Relaxed structures: Li4H4Zn4C4SeO15

A second Se atom was put on O sites at different distances from the first, in Se-doped LiHZnCO4. All runs used one cell of 32 atoms, in which the atoms and the lattice relaxed.

Li4H4Zn4C4SeO15 (Cm), relaxed in HSE06:
{"group": "Cm", "cell": {"a": 11.004, "b": 6.714, "c": 11.069, "beta": 118.38}, "sites": [["C", "2a", 0.3509, 0, 0.7078], ["C", "2a", 0.3868, 0.5, 0.7214], ["C", "4b", 0.0889, 0.2521, 0.2224], ["H", "2a", 0.1844, 0, 0.9847], ["H", "2a", 0.197, 0.5, 0.0163], ["H", "4b", 0.0413, 0.2436, 0.4575], ["Li", "2a", 0.4129, 0, 0.9895], ["Li", "2a", 0.42, 0.5, 0.9962], ["Li", "4b", 0.3259, 0.2462, 0.4901], ["O", "2a", 0.0173, 0, 0.7792], ["O", "2a", 0.2768, 0, 0.062], ["O", "2a", 0.2856, 0, 0.7765], ["O", "2a", 0.2914, 0, 0.5785], ["O", "2a", 0.294, 0.5, 0.0847], ["O", "2a", 0.3135, 0.5, 0.5887], ["O", "2a", 0.3224, 0.5, 0.792], ["O", "4b", 0.021, 0.2606, 0.2895], ["O", "4b", 0.0278, 0.251, 0.0919], ["O", "4b", 0.028, 0.252, 0.5383], ["O", "4b", 0.2223, 0.2451, 0.2909], ["Se", "2a", 0.0432, 0.5, 0.8112], ["Zn", "2a", 0.084, 0, 0.6423], ["Zn", "2a", 0.119, 0.5, 0.6404], ["Zn", "4b", 0.3159, 0.2424, 0.1751]]}

Li4H4Zn4C4SeO15 (Cm), relaxed in PBEsol:
{"group": "Cm", "cell": {"a": 10.932, "b": 6.628, "c": 11.025, "beta": 118.3}, "sites": [["C", "2a", 0.3534, 0, 0.7085], ["C", "2a", 0.3917, 0.5, 0.7251], ["C", "4b", 0.0868, 0.2531, 0.2232], ["H", "2a", 0.1768, 0, 0.9776], ["H", "2a", 0.1922, 0.5, 0.0137], ["H", "4b", 0.0425, 0.2447, 0.4529], ["Li", "2a", 0.4101, 0, 0.9886], ["Li", "2a", 0.4188, 0.5, 0.9985], ["Li", "4b", 0.3299, 0.2455, 0.4926], ["O", "2a", 0.0243, 0, 0.7833], ["O", "2a", 0.271, 0, 0.0577], ["O", "2a", 0.2878, 0, 0.7789], ["O", "2a", 0.2916, 0.5, 0.0848], ["O", "2a", 0.292, 0, 0.5777], ["O", "2a", 0.3173, 0.5, 0.5908], ["O", "2a", 0.3262, 0.5, 0.7962], ["O", "4b", 0.0168, 0.2629, 0.2903], ["O", "4b", 0.0262, 0.2526, 0.0913], ["O", "4b", 0.0304, 0.2525, 0.537], ["O", "4b", 0.2218, 0.2442, 0.2935], ["Se", "2a", 0.0474, 0.5, 0.8109], ["Zn", "2a", 0.0866, 0, 0.6414], ["Zn", "2a", 0.1229, 0.5, 0.6401], ["Zn", "4b", 0.3112, 0.2403, 0.1738]]}

Li4H4Zn4C4SeO15 (Cm), relaxed in r2SCAN:
{"group": "Cm", "cell": {"a": 10.961, "b": 6.616, "c": 11.064, "beta": 118.36}, "sites": [["C", "2a", 0.3497, 0, 0.7078], ["C", "2a", 0.3867, 0.5, 0.7228], ["C", "4b", 0.0902, 0.2525, 0.2225], ["H", "2a", 0.1824, 0, 0.9826], ["H", "2a", 0.1966, 0.5, 0.0162], ["H", "4b", 0.0411, 0.2434, 0.4566], ["Li", "2a", 0.413, 0, 0.9881], ["Li", "2a", 0.4207, 0.5, 0.9969], ["Li", "4b", 0.3254, 0.2459, 0.4906], ["O", "2a", 0.0183, 0, 0.7804], ["O", "2a", 0.2759, 0, 0.0594], ["O", "2a", 0.2842, 0, 0.7775], ["O", "2a", 0.2888, 0, 0.5778], ["O", "2a", 0.2947, 0.5, 0.0841], ["O", "2a", 0.312, 0.5, 0.5893], ["O", "2a", 0.3222, 0.5, 0.7941], ["O", "4b", 0.0214, 0.262, 0.2897], ["O", "4b", 0.0264, 0.2525, 0.537], ["O", "4b", 0.0297, 0.2516, 0.0914], ["O", "4b", 0.2247, 0.2445, 0.2923], ["Se", "2a", 0.0433, 0.5, 0.8111], ["Zn", "2a", 0.0833, 0, 0.6423], ["Zn", "2a", 0.1195, 0.5, 0.641], ["Zn", "4b", 0.3163, 0.241, 0.1756]]}

Li4H4Zn4C4SeO15 (Cm), relaxed in r2SCAN+D4:
{"group": "Cm", "cell": {"a": 10.934, "b": 6.573, "c": 11.037, "beta": 118.43}, "sites": [["C", "2a", 0.35, 0, 0.7082], ["C", "2a", 0.3873, 0.5, 0.7241], ["C", "4b", 0.0904, 0.2528, 0.2227], ["H", "2a", 0.181, 0, 0.9806], ["H", "2a", 0.1964, 0.5, 0.0155], ["H", "4b", 0.0407, 0.2428, 0.4558], ["Li", "2a", 0.4127, 0, 0.9882], ["Li", "2a", 0.4209, 0.5, 0.9975], ["Li", "4b", 0.3255, 0.2462, 0.4904], ["O", "2a", 0.0192, 0, 0.7818], ["O", "2a", 0.2749, 0, 0.0577], ["O", "2a", 0.2846, 0, 0.7782], ["O", "2a", 0.2884, 0, 0.5778], ["O", "2a", 0.2948, 0.5, 0.0837], ["O", "2a", 0.3122, 0.5, 0.5901], ["O", "2a", 0.3227, 0.5, 0.7954], ["O", "4b", 0.0214, 0.2626, 0.2899], ["O", "4b", 0.0257, 0.2523, 0.5361], ["O", "4b", 0.0298, 0.2519, 0.0913], ["O", "4b", 0.2252, 0.2444, 0.2928], ["Se", "2a", 0.0439, 0.5, 0.8113], ["Zn", "2a", 0.0833, 0, 0.6427], ["Zn", "2a", 0.1197, 0.5, 0.6406], ["Zn", "4b", 0.316, 0.2404, 0.1754]]}

Li2H2Zn2C2SeO7 (Cm), close pair, relaxed in HSE06:
{"group": "Cm", "cell": {"a": 11.172, "b": 6.719, "c": 11.502, "beta": 116.4}, "sites": [["C", "2a", 0.3741, 0.5, 0.7272], ["C", "2a", 0.3809, 0, 0.6994], ["C", "4b", 0.0902, 0.2483, 0.2264], ["H", "2a", 0.2045, 0, 0.0115], ["H", "2a", 0.2064, 0.5, 0.0104], ["H", "4b", 0.0236, 0.228, 0.4391], ["Li", "2a", 0.426, 0.5, 0.0004], ["Li", "2a", 0.4396, 0, 0.034], ["Li", "4b", 0.3201, 0.2471, 0.486], ["O", "2a", 0.2822, 0.5, 0.6028], ["O", "2a", 0.2898, 0, 0.0871], ["O", "2a", 0.2931, 0.5, 0.0858], ["O", "2a", 0.3201, 0, 0.5776], ["O", "2a", 0.3395, 0.5, 0.8163], ["O", "2a", 0.4955, 0.5, 0.7494], ["O", "4b", 0.0084, 0.243, 0.5156], ["O", "4b", 0.0165, 0.2485, 0.2857], ["O", "4b", 0.0392, 0.2498, 0.1031], ["O", "4b", 0.2189, 0.2493, 0.2943], ["Se", "2a", 0.0661, 0.5, 0.7899], ["Se", "2a", 0.2873, 0, 0.7974], ["Zn", "2a", 0.0684, 0, 0.6246], ["Zn", "2a", 0.1034, 0.5, 0.6025], ["Zn", "4b", 0.3154, 0.2523, 0.1829]]}

Li2H2Zn2C2SeO7 (Cm), close pair, relaxed in PBEsol:
{"group": "Cm", "cell": {"a": 11.086, "b": 6.614, "c": 11.435, "beta": 115.95}, "sites": [["C", "2a", 0.3757, 0.5, 0.7284], ["C", "2a", 0.3825, 0, 0.701], ["C", "4b", 0.0894, 0.248, 0.2272], ["H", "2a", 0.2009, 0, 0.0086], ["H", "2a", 0.203, 0.5, 0.0056], ["H", "4b", 0.0245, 0.2287, 0.4352], ["Li", "2a", 0.4261, 0.5, 0.0018], ["Li", "2a", 0.4396, 0, 0.0339], ["Li", "4b", 0.3217, 0.2524, 0.4898], ["O", "2a", 0.284, 0.5, 0.6021], ["O", "2a", 0.2879, 0, 0.085], ["O", "2a", 0.2914, 0.5, 0.083], ["O", "2a", 0.3212, 0, 0.578], ["O", "2a", 0.3391, 0.5, 0.8177], ["O", "2a", 0.4989, 0.5, 0.7514], ["O", "4b", 0.0098, 0.2429, 0.5147], ["O", "4b", 0.0129, 0.248, 0.286], ["O", "4b", 0.0402, 0.2483, 0.1028], ["O", "4b", 0.2191, 0.2504, 0.2971], ["Se", "2a", 0.0695, 0.5, 0.7907], ["Se", "2a", 0.2869, 0, 0.7995], ["Zn", "2a", 0.0717, 0, 0.6244], ["Zn", "2a", 0.1037, 0.5, 0.6017], ["Zn", "4b", 0.3122, 0.2529, 0.1823]]}

Li2H2Zn2C2SeO7 (Cm), close pair, relaxed in r2SCAN:
{"group": "Cm", "cell": {"a": 11.149, "b": 6.616, "c": 11.472, "beta": 116.33}, "sites": [["C", "2a", 0.3731, 0.5, 0.7265], ["C", "2a", 0.3795, 0, 0.6995], ["C", "4b", 0.0916, 0.2484, 0.2264], ["H", "2a", 0.2034, 0, 0.0117], ["H", "2a", 0.2062, 0.5, 0.0103], ["H", "4b", 0.0235, 0.2269, 0.4385], ["Li", "2a", 0.4264, 0.5, 0.0005], ["Li", "2a", 0.4399, 0, 0.0334], ["Li", "4b", 0.3186, 0.2522, 0.4875], ["O", "2a", 0.2809, 0.5, 0.6004], ["O", "2a", 0.2902, 0, 0.0863], ["O", "2a", 0.2944, 0.5, 0.0847], ["O", "2a", 0.3179, 0, 0.5768], ["O", "2a", 0.3372, 0.5, 0.8153], ["O", "2a", 0.4952, 0.5, 0.7495], ["O", "4b", 0.0071, 0.2428, 0.5147], ["O", "4b", 0.0171, 0.249, 0.2859], ["O", "4b", 0.0412, 0.2486, 0.1024], ["O", "4b", 0.221, 0.2503, 0.2957], ["Se", "2a", 0.0657, 0.5, 0.7901], ["Se", "2a", 0.2858, 0, 0.7985], ["Zn", "2a", 0.0693, 0, 0.6253], ["Zn", "2a", 0.1027, 0.5, 0.6028], ["Zn", "4b", 0.3167, 0.2525, 0.1846]]}

Li2H2Zn2C2SeO7 (Cm), close pair, relaxed in r2SCAN+D4:
{"group": "Cm", "cell": {"a": 11.119, "b": 6.571, "c": 11.429, "beta": 116.37}, "sites": [["C", "2a", 0.3733, 0.5, 0.7272], ["C", "2a", 0.3793, 0, 0.6999], ["C", "4b", 0.092, 0.2484, 0.2266], ["H", "2a", 0.2022, 0, 0.01], ["H", "2a", 0.2059, 0.5, 0.009], ["H", "4b", 0.0233, 0.2262, 0.438], ["Li", "2a", 0.4268, 0.5, 0.0008], ["Li", "2a", 0.44, 0, 0.0334], ["Li", "4b", 0.3185, 0.2532, 0.4878], ["O", "2a", 0.2815, 0.5, 0.6003], ["O", "2a", 0.2894, 0, 0.0848], ["O", "2a", 0.2945, 0.5, 0.0837], ["O", "2a", 0.317, 0, 0.5767], ["O", "2a", 0.3365, 0.5, 0.8157], ["O", "2a", 0.496, 0.5, 0.7512], ["O", "4b", 0.0065, 0.2426, 0.5143], ["O", "4b", 0.0172, 0.2494, 0.2861], ["O", "4b", 0.0418, 0.2482, 0.1022], ["O", "4b", 0.2217, 0.2505, 0.2965], ["Se", "2a", 0.0659, 0.5, 0.7904], ["Se", "2a", 0.2859, 0, 0.7996], ["Zn", "2a", 0.0695, 0, 0.626], ["Zn", "2a", 0.1027, 0.5, 0.6025], ["Zn", "4b", 0.3164, 0.2524, 0.1844]]}

Li2H2Zn2C2SeO7 (Pm), middle pair, relaxed in HSE06:
{"group": "Pm", "cell": {"a": 5.682, "b": 3.426, "c": 9.842, "beta": 91.82}, "sites": [["C", "1a", 0.9983, 0, 0.7062], ["C", "1b", 0.0377, 0.5, 0.221], ["H", "1a", 0.6144, 0, 0.0215], ["H", "1b", 0.3715, 0.5, 0.4512], ["Li", "1a", 0.1596, 0, 0.9961], ["Li", "1b", 0.8411, 0.5, 0.4863], ["O", "1a", 0.1948, 0, 0.7708], ["O", "1a", 0.4923, 0, 0.0883], ["O", "1a", 0.9839, 0, 0.5771], ["O", "1b", 0.0354, 0.5, 0.0921], ["O", "1b", 0.2331, 0.5, 0.2907], ["O", "1b", 0.4848, 0.5, 0.5277], ["O", "1b", 0.8436, 0.5, 0.287], ["Se", "1a", 0.7321, 0, 0.8101], ["Zn", "1a", 0.4473, 0, 0.6292], ["Zn", "1b", 0.53, 0.5, 0.1862]]}

Li2H2Zn2C2SeO7 (Pm), middle pair, relaxed in PBEsol:
{"group": "Pm", "cell": {"a": 5.645, "b": 3.378, "c": 9.796, "beta": 92.03}, "sites": [["C", "1a", 0.9964, 0, 0.7095], ["C", "1b", 0.0401, 0.5, 0.2212], ["H", "1a", 0.6221, 0, 0.018], ["H", "1b", 0.3642, 0.5, 0.4463], ["Li", "1a", 0.1641, 0, 0.9941], ["Li", "1b", 0.8368, 0.5, 0.4898], ["O", "1a", 0.1943, 0, 0.7773], ["O", "1a", 0.4964, 0, 0.0862], ["O", "1a", 0.9879, 0, 0.5784], ["O", "1b", 0.0343, 0.5, 0.0908], ["O", "1b", 0.2402, 0.5, 0.2909], ["O", "1b", 0.4793, 0.5, 0.5261], ["O", "1b", 0.8458, 0.5, 0.2897], ["Se", "1a", 0.7239, 0, 0.8094], ["Zn", "1a", 0.4384, 0, 0.6279], ["Zn", "1b", 0.536, 0.5, 0.1857]]}

Li2H2Zn2C2SeO7 (Pm), middle pair, relaxed in r2SCAN:
{"group": "Pm", "cell": {"a": 5.666, "b": 3.388, "c": 9.803, "beta": 91.77}, "sites": [["C", "1a", 0.0013, 0, 0.707], ["C", "1b", 0.0342, 0.5, 0.2206], ["H", "1a", 0.6166, 0, 0.022], ["H", "1b", 0.3701, 0.5, 0.4507], ["Li", "1a", 0.1595, 0, 0.9937], ["Li", "1b", 0.8432, 0.5, 0.487], ["O", "1a", 0.1986, 0, 0.7734], ["O", "1a", 0.4904, 0, 0.0874], ["O", "1a", 0.9907, 0, 0.5765], ["O", "1b", 0.0311, 0.5, 0.0907], ["O", "1b", 0.231, 0.5, 0.2911], ["O", "1b", 0.4862, 0.5, 0.5267], ["O", "1b", 0.8393, 0.5, 0.2879], ["Se", "1a", 0.7325, 0, 0.8099], ["Zn", "1a", 0.4475, 0, 0.6293], ["Zn", "1b", 0.5279, 0.5, 0.1875]]}

Li2H2Zn2C2SeO7 (Pm), middle pair, relaxed in r2SCAN+D4:
{"group": "Pm", "cell": {"a": 5.651, "b": 3.368, "c": 9.761, "beta": 91.8}, "sites": [["C", "1a", 0.0024, 0, 0.7079], ["C", "1b", 0.0331, 0.5, 0.2207], ["H", "1a", 0.6164, 0, 0.0212], ["H", "1b", 0.3701, 0.5, 0.4498], ["Li", "1a", 0.1595, 0, 0.9933], ["Li", "1b", 0.8437, 0.5, 0.4873], ["O", "1a", 0.1998, 0, 0.775], ["O", "1a", 0.4892, 0, 0.0865], ["O", "1a", 0.9932, 0, 0.5767], ["O", "1b", 0.0296, 0.5, 0.0904], ["O", "1b", 0.2304, 0.5, 0.2915], ["O", "1b", 0.4873, 0.5, 0.5258], ["O", "1b", 0.8382, 0.5, 0.2885], ["Se", "1a", 0.7326, 0, 0.8102], ["Zn", "1a", 0.4471, 0, 0.629], ["Zn", "1b", 0.5274, 0.5, 0.1877]]}

Li2H2Zn2C2SeO7 (Cm), far pair, relaxed in HSE06:
{"group": "Cm", "cell": {"a": 11.078, "b": 6.887, "c": 11.541, "beta": 117.71}, "sites": [["C", "2a", 0.352, 0, 0.692], ["C", "2a", 0.4298, 0.5, 0.774], ["C", "4b", 0.0837, 0.2537, 0.2207], ["H", "2a", 0.1909, 0, 0.9904], ["H", "2a", 0.2001, 0.5, 0.0126], ["H", "4b", 0.0319, 0.2333, 0.4531], ["Li", "2a", 0.4174, 0, 0.0018], ["Li", "2a", 0.4336, 0.5, 0.0284], ["Li", "4b", 0.3195, 0.2193, 0.471], ["O", "2a", 0.0508, 0, 0.7915], ["O", "2a", 0.2777, 0, 0.0697], ["O", "2a", 0.2818, 0, 0.7519], ["O", "2a", 0.2893, 0.5, 0.0886], ["O", "2a", 0.3012, 0, 0.5688], ["O", "2a", 0.392, 0.5, 0.8579], ["O", "4b", 0.0103, 0.2409, 0.5254], ["O", "4b", 0.0152, 0.257, 0.2846], ["O", "4b", 0.0245, 0.2605, 0.0963], ["O", "4b", 0.2153, 0.2402, 0.2843], ["Se", "2a", 0.0444, 0.5, 0.7973], ["Se", "2a", 0.2896, 0.5, 0.5921], ["Zn", "2a", 0.0794, 0, 0.6328], ["Zn", "2a", 0.0898, 0.5, 0.6167], ["Zn", "4b", 0.3105, 0.2434, 0.1727]]}

Li2H2Zn2C2SeO7 (Cm), far pair, relaxed in PBEsol:
{"group": "Cm", "cell": {"a": 10.999, "b": 6.807, "c": 11.414, "beta": 117.79}, "sites": [["C", "2a", 0.3572, 0, 0.6979], ["C", "2a", 0.4331, 0.5, 0.7761], ["C", "4b", 0.0809, 0.2552, 0.2208], ["H", "2a", 0.1825, 0, 0.9808], ["H", "2a", 0.1948, 0.5, 0.0096], ["H", "4b", 0.0339, 0.2331, 0.449], ["Li", "2a", 0.4082, 0, 0.9907], ["Li", "2a", 0.4317, 0.5, 0.0312], ["Li", "4b", 0.3237, 0.2166, 0.473], ["O", "2a", 0.0573, 0, 0.7966], ["O", "2a", 0.2711, 0, 0.064], ["O", "2a", 0.2863, 0.5, 0.0887], ["O", "2a", 0.2893, 0, 0.7627], ["O", "2a", 0.3006, 0, 0.5722], ["O", "2a", 0.3928, 0.5, 0.8601], ["O", "4b", 0.0112, 0.2594, 0.2861], ["O", "4b", 0.0144, 0.2405, 0.5256], ["O", "4b", 0.0212, 0.2629, 0.0942], ["O", "4b", 0.2144, 0.239, 0.2862], ["Se", "2a", 0.0521, 0.5, 0.7991], ["Se", "2a", 0.294, 0.5, 0.591], ["Zn", "2a", 0.0851, 0, 0.635], ["Zn", "2a", 0.095, 0.5, 0.6163], ["Zn", "4b", 0.3055, 0.2406, 0.1704]]}

Li2H2Zn2C2SeO7 (Cm), far pair, relaxed in r2SCAN:
{"group": "Cm", "cell": {"a": 11.036, "b": 6.801, "c": 11.485, "beta": 117.77}, "sites": [["C", "2a", 0.353, 0, 0.6955], ["C", "2a", 0.4298, 0.5, 0.7745], ["C", "4b", 0.0842, 0.2547, 0.22], ["H", "2a", 0.1868, 0, 0.9874], ["H", "2a", 0.1991, 0.5, 0.0138], ["H", "4b", 0.0324, 0.233, 0.4526], ["Li", "2a", 0.4117, 0, 0.9917], ["Li", "2a", 0.4337, 0.5, 0.0299], ["Li", "4b", 0.3193, 0.2181, 0.4712], ["O", "2a", 0.0521, 0, 0.7929], ["O", "2a", 0.2757, 0, 0.0661], ["O", "2a", 0.2842, 0, 0.7584], ["O", "2a", 0.2901, 0.5, 0.0893], ["O", "2a", 0.2985, 0, 0.571], ["O", "2a", 0.391, 0.5, 0.8586], ["O", "4b", 0.01, 0.2406, 0.5252], ["O", "4b", 0.0153, 0.2593, 0.2849], ["O", "4b", 0.0249, 0.2616, 0.0946], ["O", "4b", 0.217, 0.2392, 0.2849], ["Se", "2a", 0.0471, 0.5, 0.7989], ["Se", "2a", 0.2885, 0.5, 0.5906], ["Zn", "2a", 0.0813, 0, 0.6343], ["Zn", "2a", 0.0909, 0.5, 0.6175], ["Zn", "4b", 0.3107, 0.2412, 0.1727]]}

Li2H2Zn2C2SeO7 (Cm), far pair, relaxed in r2SCAN+D4:
{"group": "Cm", "cell": {"a": 11.004, "b": 6.762, "c": 11.411, "beta": 117.75}, "sites": [["C", "2a", 0.3535, 0, 0.6977], ["C", "2a", 0.4279, 0.5, 0.7741], ["C", "4b", 0.0848, 0.2549, 0.2202], ["H", "2a", 0.1858, 0, 0.9846], ["H", "2a", 0.1992, 0.5, 0.0136], ["H", "4b", 0.0324, 0.2325, 0.4521], ["Li", "2a", 0.4105, 0, 0.9888], ["Li", "2a", 0.4341, 0.5, 0.0302], ["Li", "4b", 0.3199, 0.2169, 0.4717], ["O", "2a", 0.0512, 0, 0.7943], ["O", "2a", 0.2751, 0, 0.0636], ["O", "2a", 0.2853, 0, 0.7618], ["O", "2a", 0.2906, 0.5, 0.0891], ["O", "2a", 0.2977, 0, 0.5724], ["O", "2a", 0.3873, 0.5, 0.8575], ["O", "4b", 0.01, 0.2404, 0.5251], ["O", "4b", 0.0157, 0.2603, 0.2855], ["O", "4b", 0.0255, 0.2618, 0.094], ["O", "4b", 0.2178, 0.2383, 0.2855], ["Se", "2a", 0.048, 0.5, 0.8003], ["Se", "2a", 0.288, 0.5, 0.5889], ["Zn", "2a", 0.082, 0, 0.6356], ["Zn", "2a", 0.0913, 0.5, 0.6176], ["Zn", "4b", 0.3109, 0.2401, 0.1722]]}
